Magnetic moments of Eu5Nb4O15 (P-3m1)

The starting structure is Materials Project mp-1185383.

VASP relaxed the atoms and the lattice in PBE+U, with PBE PAW potentials (O, Nb_pv, Eu), a 520 eV cutoff, Gaussian smearing of 0.05 eV, U = 6 eV on Eu f and 5×5×2 k-points along the computed cell's own vectors. The spins are collinear and spin–orbit coupling is left out, so no moment has an orbital part. An atom's moment is the part within a sphere round it, so the atoms' moments needn't add up to the cell's. In a test, a search of spin orders like the one below ended with antiparallel spins for three in four known antiferromagnets, and with parallel ones for seven in eight ferromagnets.

Computing times, on virtual CPUs of a shared Intel Xeon server
Method | k-points | Work | Runs | Total CPU time
PBE+U (VASP) | 5×5×2 | 1 cell of 24 atoms, relaxed | 6 | 25 h
A total includes any relaxation, mostly from another method's geometry, and further runs for band edges, spin states, other properties or references, whose cells and meshes can differ.

A machine-learned potential finds that the relaxed structure, once disturbed, distorts and gains about 29 meV per atom or more. The PBE+U formation energy is against the pure elements, each relaxed by the same method. It includes the fitted corrections of Wang et al. (2021) that the Materials Project uses: −0.687 eV for each O. In a test on known compounds, such values lay typically 0.05 eV per atom from measured enthalpies, and over 0.18 in one case of ten. It doesn't show whether the crystal is stable against other compounds.

The crystal is trigonal (P-3m1). Its 24-atom cell in POSCAR format:
Eu5Nb4O15
1.0
5.7324 0 0
-2.8662 4.9644 0
0 0 11.6611
O Nb Eu
15 4 5
Direct
0.1699 0.3398 0.3926
0.1699 0.8301 0.3926
0.6602 0.8301 0.3926
0.3398 0.1699 0.6074
0.8301 0.1699 0.6074
0.8301 0.6602 0.6074
0.5 0.5 0
0 0.5 0
0.5 0 0
0.1648 0.3296 0.8058
0.1648 0.8352 0.8058
0.6704 0.8352 0.8058
0.3296 0.1648 0.1942
0.8352 0.1648 0.1942
0.8352 0.6704 0.1942
0.3333 0.6667 0.8945
0.6667 0.3333 0.1055
0 0 0.68
0 0 0.32
0 0 0
0.3333 0.6667 0.5603
0.6667 0.3333 0.4397
0.3333 0.6667 0.221
0.6667 0.3333 0.779

Spin moments in μB, in the same order of atoms:
PBE+U: −0.02 −0.02 −0.02 −0.02 −0.02 −0.02 −0.01 −0.01 −0.01 −0.01 −0.01 −0.01 −0.01 −0.01 −0.01 0.03 0.03 0.02 0.02 6.72 6.73 6.73 6.72 6.72

Property | Method and value
Net spin moment of the 24-atom cell | PBE+U gives 35.00 μB
Formation energy | PBE+U gives −3.254 eV/atom
Volume | PBE+U gives 13.83 Å³ per atom

In PBE+U the state given has parallel spins, and a gap at the computed k-points. Its spins started with sizes of 0.6 μB on Nb and 7 μB on Eu. The crystal was first relaxed from a start with parallel spins, and two other patterns of signs were then tried at that geometry. The first state is the one given. The nearest other had antiparallel spins that don't cancel, with a net moment of 7.01 μB for this cell, and lay within 1 meV per atom of Eu of it, above or below. So small a difference leaves the true order open. The relaxation kept the symmetry of the atoms and their starting spins. Any distortions of under 0.02 Å were then averaged out.